Orthorhombic AgIn2Bi2 from first principles

This crystal was built from CuIn2Bi2 (Cc; itself made from AuSn4 by substitution) by replacing Cu by Ag.

VASP relaxed the cell in r2SCAN, with PBE PAW potentials (Ag, In_d, Bi_d), a 500 eV cutoff, Gaussian smearing of 0.1 eV. A copy was also relaxed with PBEsol (VASP) and the machine-learned potential MACE-MPA-0.

Computing times, on virtual CPUs of a shared Intel Xeon server
Method | k-points | One run
r2SCAN (VASP) | 5×5×5 | 4.5 min on 8 CPUs
PBEsol (VASP) | 5×5×5 | 2.6 min on 2 CPUs
LAK (VASP) | 5×5×5 | 19 min on 2 CPUs
HSE06 (VASP) | 3×3×3 | 5 min on 16 CPUs
MACE-MPA-0 | n/a | under 1 s on 1 CPU
One run is the wall time to compute the 10-atom cell from scratch, at fixed geometry with those k-points, plus any analysis of its bands, orbitals and charges, which differs between methods.

A machine-learned potential finds that this structure, once disturbed, distorts and gains at least 7 meV per atom. The density of states is a broadened average over interpolated bands, and can be 20% or more from the value at the Fermi level itself.

data_AgIn2Bi2
_symmetry_space_group_name_H-M 'Ccc2'
_symmetry_Int_Tables_number 37
_cell_length_a 6.829
_cell_length_b 12.118
_cell_length_c 6.694
_cell_angle_alpha 90
_cell_angle_beta 90
_cell_angle_gamma 90
loop_
_atom_site_label
_atom_site_fract_x
_atom_site_fract_y
_atom_site_fract_z
Ag1 0.25 0.25 0.9843
In1 0.0726 0.1179 0.6673
Bi1 0.0884 0.3767 0.3405

At 0 K, local-orbital AM05 in the program SIESTA finds almost no stiffness against one strain. In r2SCAN it is unstable against its elements.

Method | Formation energy (eV/atom) | Volume per atom (Å³) | Density of states at E_F (states/eV per atom) | Highest phonon at Γ (cm⁻¹)
r2SCAN | 0.064 | 27.70 | 0.40 | n/a
PBEsol | 0.028 | 26.68 | 0.42 | n/a
MACE-MPA-0 | 0.026 | 28.53 | n/a | 119

It has no band gap in r2SCAN, and the states at the Fermi level are mainly Bi p and In p.